Relaxed structures: Sr2In2O5

In Sr2In2O5, every Sr atom was replaced by Ca, Ba or Pb. Each began in the structure of Sr2In2O5, and the atoms and the lattice relaxed within its symmetry.

Ba2In2O5 (Ima2), relaxed in PBE (VASP):
{"group": "Ima2", "cell": {"a": 16.885, "b": 6.241, "c": 6.06}, "sites": [["Ba", "8c", 0.1091, 0.0174, 0.4925], ["In", "4a", 0, 0, 0.9978], ["In", "4b", 0.25, 0.5657, 0.4667], ["O", "4b", 0.25, 0.6311, 0.123], ["O", "8c", 0.0085, 0.7453, 0.2437], ["O", "8c", 0.1379, 0.0566, 0.023]]}

Ca2In2O5 (Ima2), held on the lattice of Sr2In2O5, relaxed in PBE (VASP) (doubtful: the cells may differ in a second way, such as a distortion that only some of them made, so their differences needn't come from the stated change):
{"group": "Ima2", "cell": {"a": 15.972, "b": 6.146, "c": 5.921}, "sites": [["Ca", "8c", 0.11, 0.5428, 0.0528], ["In", "4a", 0, 0, 0.9975], ["In", "4b", 0.25, 0.0634, 0.0556], ["O", "4b", 0.25, 0.1105, 0.4185], ["O", "8c", 0.0176, 0.2278, 0.7127], ["O", "8c", 0.1415, 0.5934, 0.4457]]}
